Relaxed structures: InGa5P3As3

In InGa5P3As3, every P atom was replaced by N or Sb. Each began in the structure of InGa5P3As3, and the atoms and the lattice relaxed within its symmetry.

InGa5P3As3 (P3m1), relaxed in r2SCAN (our DFT code):
{"group": "P3m1", "cell": {"a": 3.964, "c": 19.718}, "sites": [["As", "1b", "1/3", "2/3", 0.7955], ["As", "1c", "2/3", "1/3", 0.2799], ["As", "1c", "2/3", "1/3", 0.6282], ["Ga", "1b", "1/3", "2/3", 0.671], ["Ga", "1b", "1/3", "2/3", 0.9975], ["Ga", "1c", "2/3", "1/3", 0.1561], ["Ga", "1c", "2/3", "1/3", 0.5033], ["Ga", "1c", "2/3", "1/3", 0.8386], ["In", "1b", "1/3", "2/3", 0.3358], ["P", "1b", "1/3", "2/3", 0.1181], ["P", "1b", "1/3", "2/3", 0.4652], ["P", "1c", "2/3", "1/3", 0.9589]]}

InGa5P3As3 (P3m1), relaxed in optB88-vdW (SIESTA):
{"group": "P3m1", "cell": {"a": 4.042, "c": 20.129}, "sites": [["As", "1b", "1/3", "2/3", 0.7957], ["As", "1c", "2/3", "1/3", 0.2801], ["As", "1c", "2/3", "1/3", 0.628], ["Ga", "1b", "1/3", "2/3", 0.671], ["Ga", "1b", "1/3", "2/3", 0.9975], ["Ga", "1c", "2/3", "1/3", 0.1559], ["Ga", "1c", "2/3", "1/3", 0.5031], ["Ga", "1c", "2/3", "1/3", 0.8388], ["In", "1b", "1/3", "2/3", 0.336], ["P", "1b", "1/3", "2/3", 0.118], ["P", "1b", "1/3", "2/3", 0.4649], ["P", "1c", "2/3", "1/3", 0.959]]}

InGa5N3As3 (P3m1), relaxed in r2SCAN (our DFT code):
{"group": "P3m1", "cell": {"a": 3.626, "c": 18.356}, "sites": [["As", "1b", "1/3", "2/3", 0.8098], ["As", "1c", "2/3", "1/3", 0.2666], ["As", "1c", "2/3", "1/3", 0.6225], ["Ga", "1b", "1/3", "2/3", 0.0005], ["Ga", "1b", "1/3", "2/3", 0.6781], ["Ga", "1c", "2/3", "1/3", 0.1318], ["Ga", "1c", "2/3", "1/3", 0.4885], ["Ga", "1c", "2/3", "1/3", 0.8669], ["In", "1b", "1/3", "2/3", 0.343], ["N", "1b", "1/3", "2/3", 0.1063], ["N", "1b", "1/3", "2/3", 0.4605], ["N", "1c", "2/3", "1/3", 0.9735]]}

InGa5N3As3 (P3m1), relaxed in PBEsol (our DFT code):
{"group": "P3m1", "cell": {"a": 3.598, "c": 18.49}, "sites": [["As", "1b", "1/3", "2/3", 0.8096], ["As", "1c", "2/3", "1/3", 0.2657], ["As", "1c", "2/3", "1/3", 0.6218], ["Ga", "1b", "1/3", "2/3", 0.0003], ["Ga", "1b", "1/3", "2/3", 0.6791], ["Ga", "1c", "2/3", "1/3", 0.1305], ["Ga", "1c", "2/3", "1/3", 0.4874], ["Ga", "1c", "2/3", "1/3", 0.8682], ["In", "1b", "1/3", "2/3", 0.3446], ["N", "1b", "1/3", "2/3", 0.1059], ["N", "1b", "1/3", "2/3", 0.461], ["N", "1c", "2/3", "1/3", 0.9738]]}

InGa5Sb3As3 (P3m1), relaxed in r2SCAN (our DFT code):
{"group": "P3m1", "cell": {"a": 4.215, "c": 20.876}, "sites": [["As", "1b", "1/3", "2/3", 0.7869], ["As", "1c", "2/3", "1/3", 0.2865], ["As", "1c", "2/3", "1/3", 0.6319], ["Ga", "1b", "1/3", "2/3", 0.668], ["Ga", "1b", "1/3", "2/3", 0.996], ["Ga", "1c", "2/3", "1/3", 0.169], ["Ga", "1c", "2/3", "1/3", 0.5137], ["Ga", "1c", "2/3", "1/3", 0.8224], ["In", "1b", "1/3", "2/3", 0.3324], ["Sb", "1b", "1/3", "2/3", 0.123], ["Sb", "1b", "1/3", "2/3", 0.4678], ["Sb", "1c", "2/3", "1/3", 0.9504]]}

InGa5Sb3As3 (P3m1), relaxed in PBEsol (our DFT code):
{"group": "P3m1", "cell": {"a": 4.202, "c": 20.802}, "sites": [["As", "1b", "1/3", "2/3", 0.7869], ["As", "1c", "2/3", "1/3", 0.2868], ["As", "1c", "2/3", "1/3", 0.6321], ["Ga", "1b", "1/3", "2/3", 0.6677], ["Ga", "1b", "1/3", "2/3", 0.9959], ["Ga", "1c", "2/3", "1/3", 0.1691], ["Ga", "1c", "2/3", "1/3", 0.5138], ["Ga", "1c", "2/3", "1/3", 0.822], ["In", "1b", "1/3", "2/3", 0.3327], ["Sb", "1b", "1/3", "2/3", 0.1229], ["Sb", "1b", "1/3", "2/3", 0.4679], ["Sb", "1c", "2/3", "1/3", 0.9502]]}

InGa5Sb3As3 (P3m1), relaxed in optB88-vdW (SIESTA):
{"group": "P3m1", "cell": {"a": 4.298, "c": 21.296}, "sites": [["As", "1b", "1/3", "2/3", 0.7869], ["As", "1c", "2/3", "1/3", 0.2869], ["As", "1c", "2/3", "1/3", 0.6315], ["Ga", "1b", "1/3", "2/3", 0.6677], ["Ga", "1b", "1/3", "2/3", 0.9962], ["Ga", "1c", "2/3", "1/3", 0.1691], ["Ga", "1c", "2/3", "1/3", 0.5131], ["Ga", "1c", "2/3", "1/3", 0.8226], ["In", "1b", "1/3", "2/3", 0.3327], ["Sb", "1b", "1/3", "2/3", 0.1232], ["Sb", "1b", "1/3", "2/3", 0.4673], ["Sb", "1c", "2/3", "1/3", 0.9506]]}
